Relaxed structures: Cd2Zn4S3Te3

Biaxial strain was applied to Cd2Zn4S3Te3 in the (001) plane. Positive strain is tensile. Indices refer to the conventional cell of the ordered crystal (Cm). The atoms and the rest of the lattice relaxed, so that the only stress is the imposed one.

Cd2Zn4S3Te3 (Cm), +1% biaxial strain in the (001) plane, relaxed in r2SCAN:
{"group": "Cm", "cell": {"a": 13.986, "b": 4.222, "c": 11.695, "beta": 115.53}, "sites": [["Cd", "2a", 0.1677, 0.5, 0.5521], ["Cd", "2a", 0.3169, 0, 0.9257], ["S", "2a", 0.1594, 0, 0.9771], ["S", "2a", 0.1692, 0, 0.4326], ["S", "2a", 0.333, 0.5, 0.2902], ["Te", "2a", 0.0069, 0.5, 0.1427], ["Te", "2a", 0.3381, 0.5, 0.7871], ["Te", "2a", 0.4974, 0, 0.6198], ["Zn", "2a", 0.0183, 0, 0.769], ["Zn", "2a", 0.1759, 0.5, 0.0929], ["Zn", "2a", 0.3217, 0, 0.3946], ["Zn", "2a", 0.4955, 0.5, 0.2662]]}

Cd2Zn4S3Te3 (Cm), +1% biaxial strain in the (001) plane, relaxed in PBE:
{"group": "Cm", "cell": {"a": 14.116, "b": 4.266, "c": 11.822, "beta": 115.51}, "sites": [["Cd", "2a", 0.1675, 0.5, 0.5528], ["Cd", "2a", 0.3175, 0, 0.9253], ["S", "2a", 0.1601, 0, 0.9764], ["S", "2a", 0.1686, 0, 0.4332], ["S", "2a", 0.333, 0.5, 0.2903], ["Te", "2a", 0.0069, 0.5, 0.1423], ["Te", "2a", 0.338, 0.5, 0.787], ["Te", "2a", 0.4972, 0, 0.62], ["Zn", "2a", 0.0183, 0, 0.769], ["Zn", "2a", 0.1763, 0.5, 0.0929], ["Zn", "2a", 0.3213, 0, 0.3953], ["Zn", "2a", 0.4954, 0.5, 0.2655]]}

Cd2Zn4S3Te3 (Cm), +2% biaxial strain in the (001) plane, relaxed in r2SCAN:
{"group": "Cm", "cell": {"a": 14.125, "b": 4.264, "c": 11.571, "beta": 115.57}, "sites": [["Cd", "2a", 0.1675, 0.5, 0.5512], ["Cd", "2a", 0.3158, 0, 0.925], ["S", "2a", 0.1597, 0, 0.9775], ["S", "2a", 0.1697, 0, 0.4325], ["S", "2a", 0.3333, 0.5, 0.2904], ["Te", "2a", 0.0068, 0.5, 0.1427], ["Te", "2a", 0.3387, 0.5, 0.7875], ["Te", "2a", 0.4982, 0, 0.6199], ["Zn", "2a", 0.0178, 0, 0.7689], ["Zn", "2a", 0.1757, 0.5, 0.0936], ["Zn", "2a", 0.3217, 0, 0.3951], ["Zn", "2a", 0.4953, 0.5, 0.2658]]}

Cd2Zn4S3Te3 (Cm), +2% biaxial strain in the (001) plane, relaxed in PBE:
{"group": "Cm", "cell": {"a": 14.256, "b": 4.308, "c": 11.704, "beta": 115.57}, "sites": [["Cd", "2a", 0.1673, 0.5, 0.552], ["Cd", "2a", 0.3166, 0, 0.9247], ["S", "2a", 0.1604, 0, 0.9767], ["S", "2a", 0.1689, 0, 0.4331], ["S", "2a", 0.3332, 0.5, 0.2905], ["Te", "2a", 0.0068, 0.5, 0.1422], ["Te", "2a", 0.3386, 0.5, 0.7874], ["Te", "2a", 0.4979, 0, 0.6201], ["Zn", "2a", 0.0178, 0, 0.7689], ["Zn", "2a", 0.1761, 0.5, 0.0936], ["Zn", "2a", 0.3212, 0, 0.3958], ["Zn", "2a", 0.4952, 0.5, 0.265]]}

Cd2Zn4S3Te3 (Cm), +3% biaxial strain in the (001) plane, relaxed in r2SCAN:
{"group": "Cm", "cell": {"a": 14.264, "b": 4.306, "c": 11.446, "beta": 115.61}, "sites": [["Cd", "2a", 0.1673, 0.5, 0.5502], ["Cd", "2a", 0.3148, 0, 0.9244], ["S", "2a", 0.16, 0, 0.978], ["S", "2a", 0.1701, 0, 0.4323], ["S", "2a", 0.3335, 0.5, 0.2906], ["Te", "2a", 0.0066, 0.5, 0.1427], ["Te", "2a", 0.3392, 0.5, 0.7878], ["Te", "2a", 0.4989, 0, 0.62], ["Zn", "2a", 0.0173, 0, 0.7689], ["Zn", "2a", 0.1755, 0.5, 0.0943], ["Zn", "2a", 0.3216, 0, 0.3954], ["Zn", "2a", 0.4951, 0.5, 0.2653]]}

Cd2Zn4S3Te3 (Cm), +3% biaxial strain in the (001) plane, relaxed in PBE:
{"group": "Cm", "cell": {"a": 14.397, "b": 4.35, "c": 11.586, "beta": 115.62}, "sites": [["Cd", "2a", 0.1672, 0.5, 0.5513], ["Cd", "2a", 0.3157, 0, 0.924], ["S", "2a", 0.1606, 0, 0.977], ["S", "2a", 0.1693, 0, 0.4331], ["S", "2a", 0.3334, 0.5, 0.2907], ["Te", "2a", 0.0067, 0.5, 0.1422], ["Te", "2a", 0.3391, 0.5, 0.7878], ["Te", "2a", 0.4985, 0, 0.6202], ["Zn", "2a", 0.0174, 0, 0.7688], ["Zn", "2a", 0.176, 0.5, 0.0942], ["Zn", "2a", 0.3211, 0, 0.3962], ["Zn", "2a", 0.495, 0.5, 0.2645]]}

Cd2Zn4S3Te3 (Cm), +3% biaxial strain in the (001) plane, other dimensions held, relaxed in r2SCAN:
{"group": "Cm", "cell": {"a": 14.263, "b": 4.306, "c": 11.883, "beta": 116.13}, "sites": [["Cd", "2a", 0.1673, 0.5, 0.5523], ["Cd", "2a", 0.3169, 0, 0.9247], ["S", "2a", 0.1604, 0, 0.9758], ["S", "2a", 0.1692, 0, 0.4338], ["S", "2a", 0.3331, 0.5, 0.2898], ["Te", "2a", 0.0072, 0.5, 0.143], ["Te", "2a", 0.3383, 0.5, 0.788], ["Te", "2a", 0.4979, 0, 0.6203], ["Zn", "2a", 0.0168, 0, 0.7686], ["Zn", "2a", 0.1759, 0.5, 0.0931], ["Zn", "2a", 0.3209, 0, 0.3956], ["Zn", "2a", 0.496, 0.5, 0.2651]]}

Cd2Zn4S3Te3 (Cm), +3% biaxial strain in the (001) plane, other dimensions held, relaxed in PBE:
{"group": "Cm", "cell": {"a": 14.396, "b": 4.35, "c": 12.005, "beta": 116.1}, "sites": [["Cd", "2a", 0.1671, 0.5, 0.5532], ["Cd", "2a", 0.3175, 0, 0.9244], ["S", "2a", 0.1609, 0, 0.9749], ["S", "2a", 0.1686, 0, 0.4344], ["S", "2a", 0.333, 0.5, 0.2897], ["Te", "2a", 0.0072, 0.5, 0.1425], ["Te", "2a", 0.3382, 0.5, 0.788], ["Te", "2a", 0.4976, 0, 0.6204], ["Zn", "2a", 0.0169, 0, 0.7686], ["Zn", "2a", 0.1764, 0.5, 0.0933], ["Zn", "2a", 0.3206, 0, 0.3963], ["Zn", "2a", 0.496, 0.5, 0.2644]]}
